Cubic Sr2RuBO6 from first principles

This crystal was derived from Sr2RuAlO6 (Fm-3m) by replacing Al by B.

The geometry is from r2SCAN (our DFT code, 500 eV cutoff) under symmetry constraints. Single-point runs followed with BLYP+SOC (VASP). Values from the hybrid HSE06 (our DFT code) and PBEsol (our DFT code) follow a separate relaxation.

Computing times, on virtual CPUs of a shared AMD EPYC server
Method | k-points | One run
r2SCAN (our DFT code) | 7×7×7 | 46 s on 1 CPU
PBEsol (our DFT code) | 7×7×7 | 24 s on 1 CPU
BLYP+SOC (VASP) | 7×7×7 | not given
r2SCAN (our DFT code, second run) | 7×7×7 | 23 s on 1 CPU
SCAN+rVV10 (VASP) | 7×7×7 | not given
HSE06 (our DFT code) | 3×3×3 | 39 s on 1 CPU
HSE12s (our DFT code) | 3×3×3 | 37 s on 1 CPU
PBEsol+DMFT (w2dynamics) | 12×12×12 | not given
One run is the wall time to compute the 10-atom cell from scratch, at fixed geometry with those k-points, plus any analysis of its bands, orbitals and charges, which differs between methods. Semilocal runs correct the energies, forces and stresses of HSE06 (our DFT code) and HSE12s (our DFT code) for a coarse k-mesh, and a single run's time leaves them out. DMFT's k-points and times are for primitive cells, which can have fewer atoms, and one run covers its bands and all the iterations of its loop.

A machine-learned potential finds that this structure, once disturbed, distorts and gains at least 376 meV per atom. The HSE06 k-mesh is coarse, which can put its gap about 0.05 eV off. The density of states is a broadened average over interpolated bands, and can be 20% or more from the value at the Fermi level itself. Bulk Sr2RuBO6 was computed with parallel spins. At its relaxed geometry under PBEsol, the lower of two antiparallel starts ends about 90 meV per magnetic atom lower, so the moment, gap and stability given are not the ground state's. That test may not hold for r2SCAN, which finds much larger moments.

data_Sr2RuBO6
_symmetry_space_group_name_H-M 'Fm-3m'
_symmetry_Int_Tables_number 225
_cell_length_a 7.459
_cell_length_b 7.459
_cell_length_c 7.459
_cell_angle_alpha 90
_cell_angle_beta 90
_cell_angle_gamma 90
loop_
_atom_site_label
_atom_site_fract_x
_atom_site_fract_y
_atom_site_fract_z
O1 0 0 0.236
B1 0 0 0
Sr1 0.25 0.25 0.25
Ru1 0 0 0.5

At 0 K, r2SCAN finds it unstable in this magnetic order.

Property | r2SCAN | HSE06 | PBEsol | BLYP+SOC
Band gap (eV) | 0.22 | 1.45 | 0.00 | 0.00
Formation energy (eV/atom) | −1.941 | −1.743 | n/a | n/a
Spin moment per atom (μB) | 0.30 | 0.30 | 0.12 | 0.18
Volume per atom (Å³) | 10.37 | 10.22 | n/a | n/a
Density of states at E_F (states/eV per atom) | n/a | n/a | 0.49 | 0.44
Highest phonon at Γ (cm⁻¹) | 754 | n/a | n/a | n/a

The r2SCAN gap is so narrow that the bands may be crossed or inverted. Dynamical mean-field theory (PBEsol+DMFT in w2dynamics; U = 4.8 eV and J = 0.62 eV on Ru d; a static U of 8 eV on O p) describes the paramagnet at 600 K. Such results depend on U and J, and a gap is typically 0.6 eV off. The paramagnet is an insulator, whose states are 50% Ru d just below the gap and 72% just above. It has a gap of about 0.7 eV and unscreened d moments of up to 2.3 μB.